Relaxed structures: La8AuZn2

One point defect at a time was put into La8AuZn2: Zn vacancy; Au-on-Zn antisite. The perfect cell has 33 atoms. Its lattice was held, and the atoms relaxed.

La8AuZn2 (P-1), relaxed in r2SCAN:
{"group": "P-1", "cell": {"a": 5.348, "b": 6.955, "c": 9.797, "alpha": 79.67, "beta": 74.16, "gamma": 90.0}, "sites": [["Au", "1a", 0, 0, 0], ["La", "2i", 0.0892, 0.4454, 0.8216], ["La", "2i", 0.1626, 0.9527, 0.675], ["La", "2i", 0.3001, 0.6873, 0.4001], ["La", "2i", 0.4716, 0.2287, 0.0571], ["Zn", "2i", 0.3051, 0.2553, 0.3893]]}

La8AuZn2 (P-1), relaxed in PBEsol:
{"group": "P-1", "cell": {"a": 5.201, "b": 6.899, "c": 9.568, "alpha": 102.08, "beta": 105.77, "gamma": 90.0}, "sites": [["Au", "1a", 0, 0, 0], ["La", "2i", 0.0912, 0.4522, 0.1821], ["La", "2i", 0.1641, 0.9579, 0.3285], ["La", "2i", 0.2989, 0.6982, 0.5986], ["La", "2i", 0.4761, 0.2291, 0.9519], ["Zn", "2i", 0.3117, 0.2715, 0.6227]]}

La8AuZn2 (P-1), relaxed in r2SCAN+D3(BJ):
{"group": "P-1", "cell": {"a": 5.3, "b": 6.89, "c": 9.704, "alpha": 79.45, "beta": 74.15, "gamma": 90.0}, "sites": [["Au", "1a", 0, 0, 0], ["La", "2i", 0.0897, 0.4474, 0.8204], ["La", "2i", 0.1631, 0.9525, 0.674], ["La", "2i", 0.3004, 0.6922, 0.3995], ["La", "2i", 0.4726, 0.2293, 0.0551], ["Zn", "2i", 0.3061, 0.2595, 0.3873]]}

A neutral Zn vacancy in La8AuZn2 (P-1), 33-atom cell, relaxed in r2SCAN:
32
Lattice="1.3998 -5.3483 -6.8125 -9.4243 2.6742 -0.1428 1.3998 10.6967 -6.8125" pbc="T T T"
Au -6.446 7.97 -13.591
La -3.386 5.066 -11.582
La -5.468 8.075 -10.603
La 0.402 5.183 -9.911
La -1.82 8.063 -9.896
La 0.334 0.011 -9.811
La -2.006 2.615 -8.837
Zn -4.1 5.391 -8.71
Zn -4.059 10.712 -8.698
Zn -4.098 -0.048 -8.569
La -7.271 10.784 -8.603
La -7.227 -0.049 -8.32
La -7.227 5.331 -8.349
La -4.937 2.753 -7.251
La -4.789 8.051 -7.121
Au -7.909 8.114 -6.975
La -4.673 -2.805 -6.932
La -1.659 5.555 -6.805
La -1.624 10.443 -6.792
Au 1.305 -0.056 -6.673
La -1.823 -0.035 -6.459
Zn -2.552 2.807 -5.287
La 0.201 -2.764 -5.245
La 0.547 2.765 -5.234
La 0.646 7.964 -5.154
Zn -2.499 7.97 -4.944
La -4.873 0.25 -4.812
La -4.659 5.369 -4.702
La -7.028 2.737 -3.86
La -7.032 7.936 -3.804
La -1.035 0.172 -3.141
La -3.322 2.724 -2.372

A neutral Zn vacancy in La8AuZn2 (P-1), 33-atom cell, relaxed in PBEsol:
32
Lattice="1.4848 -5.2008 -6.7378 -9.2076 2.6004 0.0209 1.4848 10.4015 -6.7378" pbc="T T T"
Au -5.955 7.772 -13.273
La -3.117 4.895 -11.542
La -5.316 2.528 -10.308
La -5.147 7.855 -10.29
La 0.526 5.043 -9.781
La 0.466 0.023 -9.708
La -1.656 7.829 -9.67
Zn -3.952 5.228 -8.687
La -1.852 2.566 -8.634
Zn -3.813 10.403 -8.583
Zn -3.943 -0.041 -8.435
La -6.958 10.482 -8.338
La -7.033 -0.016 -8.066
La -7.042 5.157 -8.088
La -4.703 2.707 -7.066
La -4.477 7.776 -6.956
La -1.504 5.414 -6.766
La -4.327 -2.736 -6.675
Au -7.525 7.91 -6.703
La -1.422 10.139 -6.684
Au 1.426 -0.07 -6.473
La -1.662 -0.028 -6.389
La 0.214 -2.708 -5.145
Zn -2.373 2.747 -5.091
La 0.678 2.709 -5.12
La 0.794 7.771 -5.07
La -4.723 0.246 -4.785
Zn -2.294 7.732 -4.751
La -4.482 5.234 -4.607
La -6.773 2.662 -3.566
La -0.975 0.153 -3.1
La -3.25 2.635 -2.22

A neutral Au-on-Zn antisite in La8AuZn2 (P-1), 33-atom cell, relaxed in r2SCAN:
33
Lattice="1.3998 -5.3483 -6.8125 -9.4243 2.6742 -0.1428 1.3998 10.6967 -6.8125" pbc="T T T"
La -3.344 5.332 -11.48
La -5.62 8.042 -10.682
La 0.368 -0.004 -9.888
La 0.299 5.339 -9.853
La -1.941 2.656 -8.962
La -1.984 8.049 -8.973
Zn -4.025 -0.017 -8.727
Zn -4.076 10.728 -8.605
La -7.153 0.005 -8.498
La -7.161 5.335 -8.511
Zn -4.01 5.336 -8.549
La -7.213 10.706 -8.509
La -4.913 2.634 -7.225
La -4.896 8.053 -7.213
La -4.838 -2.66 -7.112
Au -8.009 8.03 -6.971
Au 1.361 -0.006 -6.787
La -1.754 -0.07 -6.627
La -1.724 10.74 -6.615
La -1.709 5.366 -6.513
La 0.538 -2.698 -5.291
Zn -2.554 2.633 -5.263
La 0.596 2.676 -5.258
La 0.544 8.042 -5.253
Zn -2.613 8.072 -5.104
Au -2.567 -2.7 -5.042
La -4.651 5.35 -4.838
La -4.733 0.021 -4.672
La -6.983 2.672 -3.888
La -6.967 8.013 -3.894
La -1.032 0.01 -3.083
La -3.282 2.679 -2.374
Au -9.377 2.671 -0.166

A neutral Au-on-Zn antisite in La8AuZn2 (P-1), 33-atom cell, relaxed in PBEsol:
33
Lattice="1.4848 -5.2008 -6.7378 -9.2076 2.6004 0.0209 1.4848 10.4015 -6.7378" pbc="T T T"
La -3.033 5.227 -11.387
La -5.198 2.588 -10.388
La -5.3 7.836 -10.407
La 0.419 5.186 -9.773
Zn -3.884 -0.022 -8.711
La -1.757 2.546 -8.749
La -1.865 7.849 -8.653
Zn -3.833 5.142 -8.492
Zn -3.984 10.481 -8.436
La -6.904 5.22 -8.283
La -7.081 10.383 -8.346
La -6.928 -0.006 -8.181
La -4.659 2.513 -6.969
La -4.661 7.822 -7.036
La -4.557 -2.532 -6.823
Au 1.434 0.059 -6.737
Au -7.715 7.82 -6.697
Au -7.652 12.917 -6.745
La -1.639 -0.097 -6.572
La -1.583 10.492 -6.534
La -1.578 5.209 -6.431
La 0.748 -2.618 -5.301
La 0.818 2.611 -5.151
La 0.646 7.802 -5.163
Zn -2.276 2.54 -5.048
Zn -2.434 7.869 -4.925
La -4.408 5.17 -4.844
Au -2.235 -2.602 -4.695
La -4.5 0.011 -4.497
La -6.741 2.587 -3.639
La -0.981 0.04 -3.079
La -0.97 5.16 -3.054
La -3.236 2.617 -2.243

A neutral Au-on-Zn antisite in La8AuZn2 (P-1), 33-atom cell, relaxed in r2SCAN+D3(BJ):
33
Lattice="1.3999 -5.3004 -6.7465 -9.3344 2.6502 -0.1228 1.3999 10.6009 -6.7465" pbc="T T T"
La -3.287 5.289 -11.421
La -5.548 7.972 -10.56
La 0.372 -0.015 -9.798
La 0.29 5.29 -9.777
La -1.91 2.625 -8.833
La -1.988 7.981 -8.806
Zn -3.982 -0.017 -8.668
Zn -3.959 5.273 -8.503
Zn -4.053 10.648 -8.507
La -7.082 0.006 -8.384
La -7.083 5.292 -8.43
La -7.174 10.603 -8.441
La -4.836 2.605 -7.13
La -4.831 7.968 -7.144
La -4.755 -2.618 -7.015
Au -7.922 7.958 -6.893
Au 1.368 0.016 -6.727
La -1.733 -0.067 -6.567
La -1.699 10.643 -6.547
La -1.69 5.316 -6.443
La 0.584 -2.674 -5.271
Zn -2.488 2.604 -5.159
La 0.643 2.659 -5.199
La 0.558 7.963 -5.2
Zn -2.577 8.004 -5.024
Au -2.486 -2.666 -4.913
La -4.585 5.294 -4.824
La -4.674 0.024 -4.62
La -6.91 2.644 -3.813
La -6.881 7.942 -3.83
La -1.031 0.019 -3.07
La -3.266 2.655 -2.297
Au -9.273 2.624 -0.16
